Crystal record: Lu3Mn2Si3 (Cmcm)

The starting structure is that of Lu3Co2Si3 (Cmcm), with Co replaced by Mn.

VASP relaxed the atoms and the lattice in PBE, with PBE PAW potentials (Si, Mn_pv, Lu_3), a 520 eV cutoff, Gaussian smearing of 0.1 eV and 7×7×2 k-points along the computed cell's own vectors. The spins are collinear and spin–orbit coupling is left out, so no moment has an orbital part. An atom's moment is the part within a sphere round it, so the atoms' moments needn't add up to the cell's. In a test, such moments on V to Ni lay typically 0.2 to 0.4 μB from measured ordered moments. In a test, a search of spin orders like the one below ended with antiparallel spins for three in four known antiferromagnets, and with parallel ones for seven in eight ferromagnets.

Computing times, on virtual CPUs of a shared server
Method | k-points | Work | Runs | Total CPU time
PBE (VASP) | 7×7×2 | 1 cell of 16 atoms, relaxed | 9 | 7.5 h
A total includes any relaxation, mostly from another method's geometry, and further runs for band edges, spin states, other properties or references, whose cells and meshes can differ.

The PBE formation energy is against the pure elements, each relaxed by the same method, and has no fitted corrections. In a test on known compounds, such values lay typically 0.05 eV per atom from measured enthalpies, and over 0.18 in one case of ten. It doesn't show whether the crystal is stable against other compounds.

Net spin moment of the 16-atom cell: PBE gives 0.00 μB
Formation energy: PBE gives −0.647 eV/atom
Volume: PBE gives 18.05 Å³ per atom

In PBE the state given has antiparallel spins that cancel, and no gap or one of under 0.1 eV. Its spins started with sizes of 4 μB on Mn. The crystal was first relaxed from a start with parallel spins, and two other patterns of signs were then tried at that geometry. The lower lay 28 meV per atom of Mn below the first state, so it was relaxed in its turn and is the one given. The first had parallel spins, with a net moment of 7.83 μB for this cell. An order that wasn't tried may lie lower. The relaxation kept the symmetry of the atoms and their starting spins. Any distortions of under 0.02 Å were then averaged out.

The crystal is orthorhombic (Cmcm). Its 16-atom cell in POSCAR format:
Lu3Mn2Si3
1.0
2.0401 -5.2509 0
2.0401 5.2509 0
0 0 13.4812
Si Mn Lu
6 4 6
Direct
0.8323 0.1677 0.75
0.1677 0.8323 0.25
0.1113 0.8887 0.5383
0.8887 0.1113 0.4617
0.8887 0.1113 0.0383
0.1113 0.8887 0.9617
0.2838 0.7162 0.0827
0.7162 0.2838 0.9173
0.7162 0.2838 0.5827
0.2838 0.7162 0.4173
0.1406 0.8594 0.75
0.8594 0.1406 0.25
0.4254 0.5746 0.6148
0.5746 0.4254 0.3852
0.5746 0.4254 0.1148
0.4254 0.5746 0.8852

Spin moments in μB, in the same order of atoms:
PBE: 0.00 0.00 0.00 0.00 0.00 0.00 2.48 −2.48 2.48 −2.48 0.00 0.00 −0.04 0.04 −0.04 0.04